Relaxed structures: NiCuAl2

Films of NiCuAl2 with (110) faces were cut to different thicknesses. Each has the bulk's composition, and bare surfaces. The in-plane lattice was held at the bulk's, and all atoms relaxed.

The (110) surface of NiCuAl2 (P4/mmm), 6.1 Å film, relaxed in PBEsol (VASP):
12
Lattice="5.875 0 0 0 4.0879 0 0 0 17.0872" pbc="T T F"
Al 1.547 0 6.43
Al 4.328 0 6.43
Cu 0 2.044 6.499
Ni 2.937 2.044 6.632
Cu 0 0 8.544
Ni 2.937 0 8.544
Al 1.515 2.044 8.544
Al 4.36 2.044 8.544
Ni 2.937 2.044 10.455
Cu 0 2.044 10.588
Al 1.547 0 10.658
Al 4.328 0 10.658
